Relaxed structures from a DFT study of Ge on Ga's site in Ga2O3 (R-3c)

They can include metastable forms, forms that only their symmetry keeps from distorting, and reference structures, such as a clean host or a free molecule. Many lattices were held, and may come from another functional.

A supercell with the defect (31 Ga, 1 Ge and 48 O atoms, charge +1), relaxed in r2SCAN:
80
Lattice="-4.9964 -8.6539 0 -9.9927 0 0 -4.9964 -2.8846 -8.9768" pbc="T T T"
Ga -14.988 -8.653 -8.683
Ga -10.001 -8.658 -8.684
Ga -12.49 -4.316 -8.684
Ga -7.485 -4.332 -8.684
O -13.988 -10.105 -7.863
O -16.744 -8.792 -7.861
O -11.739 -8.791 -7.856
O -14.233 -7.059 -7.862
O -9.242 -7.088 -7.856
O -11.512 -5.759 -7.857
O -6.5 -5.771 -7.857
O -9.223 -4.456 -7.856
O -11.737 -2.741 -7.856
O -9.07 -10.15 -7.811
O -14.245 -4.374 -7.81
O -6.66 -2.779 -7.81
Ga -12.485 -7.205 -7.031
Ga -7.502 -7.209 -7.031
Ga -9.99 -2.892 -7.031
Ge -4.996 -2.884 -6.949
Ga -17.462 -10.085 -6.438
Ga -12.513 -10.081 -6.438
Ga -14.991 -5.796 -6.438
Ga -9.992 -5.769 -6.437
O -10.737 -10.261 -5.635
O -15.737 -10.228 -5.614
O -13.253 -8.518 -5.614
O -8.254 -8.532 -5.616
O -15.976 -7.219 -5.612
O -10.975 -7.217 -5.615
O -13.252 -5.897 -5.616
O -8.246 -5.898 -5.616
O -10.756 -4.196 -5.616
O -5.733 -4.172 -5.636
O -13.507 -2.879 -5.634
O -8.471 -2.882 -5.615
Ga -14.989 -8.654 -4.774
Ga -9.983 -8.646 -4.781
Ga -12.488 -4.339 -4.782
Ga -7.505 -4.323 -4.782
Ga -12.49 -7.216 -4.194
Ga -7.49 -7.208 -4.194
Ga -9.996 -2.881 -4.194
Ga -4.995 -2.884 -4.111
O -11.498 -8.664 -3.386
O -6.511 -8.652 -3.364
O -14.229 -7.34 -3.363
O -9.226 -7.342 -3.364
O -11.74 -5.642 -3.363
O -6.733 -5.623 -3.385
O -9.01 -4.318 -3.365
O -4.014 -4.337 -3.365
O -11.745 -3.015 -3.385
O -6.744 -3.007 -3.364
O -9.236 -1.31 -3.363
O -4.23 -1.305 -3.364
Ga -9.992 -5.769 -2.549
Ga -5.007 -5.778 -2.537
Ga -7.497 -1.428 -2.537
Ga -2.484 -1.446 -2.537
Ga -14.988 -8.654 -1.948
Ga -9.977 -8.656 -1.943
Ga -12.5 -4.339 -1.943
Ga -7.499 -4.313 -1.943
O -13.245 -8.779 -1.12
O -8.232 -8.785 -1.1
O -10.735 -7.086 -1.126
O -5.761 -7.085 -1.119
O -13.482 -5.786 -1.099
O -8.482 -5.754 -1.124
O -10.759 -4.471 -1.126
O -5.756 -4.458 -1.127
O -3.255 -2.76 -1.127
O -8.263 -2.74 -1.1
O -10.97 -1.447 -1.118
O -5.976 -1.44 -1.126
Ga -12.466 -7.218 -0.315
Ga -7.501 -7.188 -0.315
Ga -10.011 -2.903 -0.316
Ga -4.996 -2.885 -0.294

A supercell with the defect (63 Ga, 1 Ge and 96 O atoms, charge +1), relaxed in r2SCAN:
160
Lattice="9.9927 -5.7693 -4.4884 0 11.5386 -4.4884 9.9927 5.7693 4.4884" pbc="T T T"
O 10.735 4.279 -7.809
O 8.331 5.872 -7.809
O 10.912 7.158 -7.809
Ge 9.993 5.769 -6.948
Ga 9.992 2.856 -6.44
Ga 7.471 7.227 -6.44
Ga 12.516 7.225 -6.44
O 9.01 1.438 -5.61
O 6.748 2.763 -5.616
O 11.725 2.758 -5.612
O 9.257 4.483 -5.637
O 14.219 4.462 -5.616
O 6.519 5.774 -5.612
O 11.474 5.775 -5.637
O 9.247 7.049 -5.637
O 4.24 7.085 -5.612
O 14.235 7.084 -5.61
O 6.733 8.786 -5.61
O 11.734 8.775 -5.612
O 9.012 10.083 -5.616
Ga 9.992 -0.008 -4.78
Ga 7.484 4.333 -4.778
Ga 12.491 4.315 -4.778
Ga 4.99 8.659 -4.78
Ga 10.003 8.66 -4.778
Ga 14.997 8.657 -4.78
Ga 9.985 -2.892 -4.197
Ga 7.497 1.444 -4.195
Ga 12.49 1.436 -4.189
Ga 4.992 5.774 -4.19
Ga 14.987 5.771 -4.195
Ga 2.495 10.107 -4.197
Ga 7.495 10.094 -4.195
Ga 12.497 10.098 -4.19
Ga 17.498 10.093 -4.197
Ga 9.993 5.769 -4.111
O 8.246 -3.026 -3.367
O 13.226 -3.026 -3.373
O 10.748 -1.328 -3.365
O 8.479 -0.002 -3.368
O 13.474 -0.002 -3.364
O 5.758 1.314 -3.37
O 10.751 1.304 -3.365
O 15.748 1.31 -3.358
O 3.254 3.016 -3.358
O 8.263 3.026 -3.384
O 13.244 3.013 -3.365
O 5.981 4.332 -3.365
O 10.975 4.318 -3.369
O 15.969 4.329 -3.371
O 3.255 5.64 -3.364
O 8.246 5.644 -3.369
O 13.234 5.642 -3.384
O 5.747 7.345 -3.365
O 10.758 7.345 -3.369
O 15.748 7.344 -3.368
O 0.76 7.367 -3.373
O 8.483 8.639 -3.384
O 3.469 8.664 -3.365
O 13.48 8.658 -3.365
O 18.484 8.654 -3.367
O 5.752 9.966 -3.368
O 10.754 9.963 -3.365
O 15.762 9.972 -3.365
O 3.249 11.68 -3.367
O 8.252 11.664 -3.371
O 13.25 11.67 -3.364
O 10.978 12.982 -3.358
O 15.993 12.967 -3.373
Ga 7.495 -1.439 -2.543
Ga 12.489 -1.437 -2.538
Ga 5 2.886 -2.542
Ga 9.992 2.871 -2.531
Ga 14.987 2.887 -2.542
Ga 2.504 7.211 -2.538
Ga 7.484 7.219 -2.531
Ga 12.503 7.217 -2.531
Ga 17.485 7.21 -2.543
Ga 4.999 11.537 -2.543
Ga 9.992 11.535 -2.542
Ga 14.986 11.534 -2.538
Ga 5.004 -0.003 -1.955
Ga 17.486 4.335 -1.955
Ga 7.488 12.976 -1.955
Ga 9.992 -0.007 -1.947
Ga 14.995 0 -1.942
Ga 2.495 4.322 -1.942
Ga 7.493 4.327 -1.94
Ga 12.492 4.325 -1.94
Ga 4.991 8.658 -1.947
Ga 9.994 8.655 -1.94
Ga 14.995 8.657 -1.947
Ga 12.488 12.986 -1.942
O 4.009 -1.437 -1.122
O 14.009 -1.445 -1.123
O 1.738 -0.124 -1.115
O 6.741 -0.133 -1.125
O 11.733 -0.135 -1.119
O 16.746 -0.127 -1.1
O 4.252 1.572 -1.127
O 9.236 1.569 -1.124
O 14.235 1.572 -1.114
O 19.223 1.568 -1.115
O 1.51 2.869 -1.1
O 6.515 2.885 -1.123
O 11.508 2.882 -1.119
O 16.498 2.897 -1.126
O 4.237 4.194 -1.114
O 9.237 4.198 -1.126
O 14.23 4.199 -1.123
O 19.225 4.191 -1.122
O 1.737 5.898 -1.123
O 6.735 5.9 -1.119
O 11.731 5.9 -1.126
O 16.73 5.904 -1.125
O 4.009 7.215 -1.119
O 9.01 7.209 -1.126
O 14.009 7.214 -1.124
O 6.734 8.525 -1.124
O 11.735 8.525 -1.119
O 9.234 10.223 -1.123
O 14.236 10.228 -1.12
O 6.507 11.536 -1.125
O 11.506 11.542 -1.114
O 9.228 12.839 -1.126
O 6.744 14.554 -1.122
O 11.722 14.566 -1.1
O 9.016 15.864 -1.115
Ga 2.524 1.436 -0.318
Ga 7.495 1.44 -0.298
Ga 12.491 1.439 -0.292
Ga 17.48 1.468 -0.318
Ga 4.994 5.771 -0.292
Ga 9.993 5.769 -0.291
Ga 14.991 5.771 -0.298
Ga 7.493 10.097 -0.298
Ga 12.494 10.098 -0.292
Ga 9.974 14.404 -0.318
Ga 4.997 2.888 0.296
Ga 9.995 2.884 0.298
Ga 14.986 2.883 0.296
Ga 7.493 7.21 0.298
Ga 12.49 7.214 0.298
Ga 9.996 11.537 0.296
O 5.976 1.444 1.12
O 8.255 2.752 1.122
O 13.249 2.754 1.131
O 5.754 4.457 1.131
O 10.753 4.457 1.126
O 15.747 4.453 1.12
O 8.477 5.767 1.126
O 13.475 5.773 1.121
O 10.749 7.083 1.126
O 8.249 8.783 1.122
O 10.976 10.097 1.131
O 8.256 11.41 1.12
Ga 7.497 4.321 1.946
Ga 12.495 4.332 1.946
Ga 9.986 8.655 1.946
Ga 9.993 5.769 2.538

A supercell with the defect (31 Ga, 1 Ge and 48 O atoms, charge +1), relaxed in HSE06:
80
Lattice="-4.9859 -8.6358 0 -9.9717 0 0 -4.9859 -2.8786 -8.9693" pbc="T T T"
Ga -14.957 -8.635 -8.67
Ga -9.98 -8.642 -8.67
Ga -12.465 -4.307 -8.67
Ga -7.469 -4.322 -8.67
O -13.961 -10.084 -7.854
O -16.708 -8.773 -7.853
O -14.202 -7.047 -7.853
O -9.055 -10.13 -7.8
O -11.714 -8.77 -7.848
O -9.222 -7.076 -7.848
O -6.489 -5.76 -7.85
O -11.491 -5.746 -7.848
O -14.215 -4.361 -7.799
O -9.202 -4.445 -7.848
O -6.643 -2.776 -7.799
O -11.711 -2.738 -7.848
Ga -12.458 -7.19 -7.028
Ga -7.487 -7.194 -7.028
Ga -9.969 -2.887 -7.028
Ge -4.985 -2.878 -6.938
Ga -17.426 -10.063 -6.428
Ga -12.487 -10.06 -6.428
Ga -14.959 -5.785 -6.428
Ga -9.971 -5.757 -6.426
O -15.706 -10.205 -5.607
O -10.715 -10.239 -5.63
O -13.226 -8.503 -5.607
O -8.238 -8.516 -5.609
O -15.94 -7.203 -5.606
O -10.949 -7.202 -5.609
O -13.226 -5.883 -5.609
O -8.231 -5.884 -5.61
O -10.735 -4.19 -5.61
O -5.721 -4.164 -5.631
O -13.479 -2.873 -5.629
O -8.451 -2.877 -5.608
Ga -14.957 -8.636 -4.772
Ga -9.962 -8.627 -4.779
Ga -12.462 -4.331 -4.779
Ga -7.491 -4.314 -4.78
Ga -12.464 -7.201 -4.185
Ga -7.474 -7.193 -4.185
Ga -9.976 -2.875 -4.185
Ga -4.985 -2.878 -4.097
O -11.476 -8.645 -3.382
O -6.5 -8.635 -3.359
O -14.199 -7.323 -3.358
O -9.205 -7.325 -3.359
O -11.715 -5.633 -3.359
O -6.718 -5.614 -3.381
O -8.994 -4.309 -3.36
O -4.008 -4.328 -3.36
O -11.72 -3.008 -3.381
O -6.728 -2.998 -3.359
O -9.216 -1.31 -3.358
O -4.22 -1.305 -3.358
Ga -9.971 -5.757 -2.55
Ga -4.997 -5.767 -2.537
Ga -7.481 -1.424 -2.537
Ga -2.478 -1.444 -2.537
Ga -14.957 -8.636 -1.939
Ga -9.956 -8.639 -1.935
Ga -12.475 -4.331 -1.935
Ga -7.484 -4.303 -1.935
O -13.219 -8.759 -1.117
O -8.215 -8.764 -1.097
O -10.713 -7.074 -1.123
O -5.751 -7.073 -1.116
O -13.452 -5.776 -1.095
O -8.462 -5.742 -1.122
O -10.739 -4.461 -1.124
O -5.746 -4.447 -1.125
O -3.25 -2.757 -1.125
O -8.248 -2.736 -1.096
O -10.945 -1.445 -1.116
O -5.961 -1.437 -1.124
Ga -12.438 -7.204 -0.319
Ga -7.486 -7.171 -0.319
Ga -9.991 -2.899 -0.319
Ga -4.986 -2.879 -0.296

A supercell with the defect (31 Ga, 1 Ge and 48 O atoms, charge +1), relaxed in PBEsol:
80
Lattice="-5.0039 -8.667 0 -10.0078 0 0 -5.0039 -2.889 -8.9679" pbc="T T T"
Ga -15.011 -8.667 -8.664
Ga -10.017 -8.669 -8.667
Ga -12.507 -4.324 -8.668
Ga -7.498 -4.34 -8.667
O -14.009 -10.12 -7.853
O -16.769 -8.806 -7.851
O -14.256 -7.07 -7.851
O -9.075 -10.158 -7.807
O -11.758 -8.805 -7.846
O -9.258 -7.096 -7.846
O -11.527 -5.768 -7.848
O -6.508 -5.781 -7.848
O -9.238 -4.465 -7.846
O -14.265 -4.393 -7.806
O -6.682 -2.778 -7.806
O -11.757 -2.744 -7.846
Ga -12.503 -7.216 -7.031
Ga -7.515 -7.22 -7.031
Ga -10.006 -2.898 -7.031
Ge -5.003 -2.889 -6.945
Ga -17.486 -10.098 -6.422
Ga -12.535 -10.095 -6.422
Ga -15.013 -5.809 -6.422
Ga -10.007 -5.778 -6.42
O -10.757 -10.276 -5.622
O -15.758 -10.246 -5.606
O -13.273 -8.529 -5.606
O -8.266 -8.543 -5.609
O -16.003 -7.231 -5.604
O -10.993 -7.228 -5.607
O -13.27 -5.909 -5.609
O -8.258 -5.91 -5.609
O -10.771 -4.202 -5.609
O -5.741 -4.183 -5.623
O -13.525 -2.88 -5.62
O -8.487 -2.887 -5.607
Ga -15.012 -8.668 -4.774
Ga -9.998 -8.658 -4.782
Ga -12.507 -4.347 -4.782
Ga -7.518 -4.33 -4.782
Ga -12.509 -7.227 -4.18
Ga -7.501 -7.219 -4.18
Ga -10.012 -2.886 -4.18
Ga -5.003 -2.888 -4.092
O -11.513 -8.676 -3.38
O -6.519 -8.666 -3.359
O -14.251 -7.353 -3.357
O -9.241 -7.354 -3.358
O -11.759 -5.649 -3.358
O -6.746 -5.63 -3.378
O -9.022 -4.325 -3.36
O -4.017 -4.344 -3.36
O -11.763 -3.022 -3.378
O -6.755 -3.013 -3.358
O -9.252 -1.31 -3.357
O -4.238 -1.305 -3.357
Ga -10.008 -5.778 -2.553
Ga -5.014 -5.788 -2.541
Ga -7.509 -1.43 -2.542
Ga -2.488 -1.448 -2.541
Ga -15.011 -8.667 -1.935
Ga -9.993 -8.669 -1.931
Ga -12.518 -4.345 -1.931
Ga -7.511 -4.321 -1.931
O -13.264 -8.795 -1.117
O -8.244 -8.801 -1.099
O -10.752 -7.096 -1.123
O -5.769 -7.095 -1.117
O -13.504 -5.794 -1.097
O -8.497 -5.764 -1.121
O -10.774 -4.48 -1.123
O -5.764 -4.467 -1.125
O -3.26 -2.763 -1.125
O -8.274 -2.744 -1.099
O -10.989 -1.449 -1.115
O -5.987 -1.442 -1.123
Ga -12.486 -7.229 -0.322
Ga -7.513 -7.2 -0.322
Ga -10.025 -2.908 -0.322
Ga -5.004 -2.89 -0.3
